Crystal record: ScGe2InSe5 (P3m1)

This crystal was modelled from ScGe2BiSe5 (P3m1; itself made from Ge2InSbTe5 by substitution) by replacing Bi by In.

How was it computed?
Structure relaxed by r2SCAN+rVV10 in our DFT code. Also run on that structure: TASK (VASP). Relaxed separately: rVV10 (our DFT code).

Computing times, on virtual CPUs of a shared AMD EPYC server
Method | k-points | One run
r2SCAN+rVV10 (our DFT code) | 10×10×2 | 73 s on 1 CPU
rVV10 (our DFT code) | 10×10×2 | 42 s on 1 CPU
r2SCAN (VASP) | 10×10×2 | not given
TASK (VASP) | 10×10×2 | not given
HSE06 (our DFT code) | 10×10×2 | 65 s on 8 CPUs
HSE12s (our DFT code) | 10×10×2 | 70 s on 8 CPUs
One run is the wall time to compute the 9-atom cell from scratch, at fixed geometry with those k-points, plus any analysis of its bands, orbitals and charges, which differs between methods.

TASK is a meta-GGA for band gaps, whose exchange depends strongly on the kinetic energy density, with LDA correlation. The density of states is a broadened average over interpolated bands, and can be 20% or more from the value at the Fermi level itself.

Where are the atoms?
{"space_group": "P3m1 (No. 156)", "abc_angstrom": [3.841, 3.841, 17.313], "angles": [90, 90, 120], "sites": [["Sc", "1b", 0.3333, 0.6667, 0.1053], ["Ge", "1a", 0, 0, 0.339], ["Ge", "1a", 0, 0, 0.6612], ["Se", "1b", 0.3333, 0.6667, 0.4164], ["Se", "1c", 0.6667, 0.3333, 0.5844], ["Se", "1a", 0, 0, 0.0046], ["Se", "1b", 0.3333, 0.6667, 0.811], ["Se", "1c", 0.6667, 0.3333, 0.1854], ["In", "1c", 0.6667, 0.3333, 0.8926]]}

What does the calculation predict?
Property | r2SCAN+rVV10 | rVV10 | TASK
Formation energy (eV/atom) | −0.767 | −0.674 | n/a
Volume per atom (Å³) | 24.58 | 25.41 | n/a
Bulk modulus (GPa) | n/a | 36 | n/a
Density of states at E_F (states/eV per atom) | 0.28 | 0.35 | 0.22
Shear modulus (GPa) | n/a | 15 | n/a
Highest phonon at Γ (cm⁻¹) | 286 | 257 | n/a

It has no band gap in r2SCAN+rVV10. It has none in HSE06 or HSE12s either.

What is known of its stability?
At 0 K, r2SCAN+rVV10 finds no imaginary vibration at the zone centre.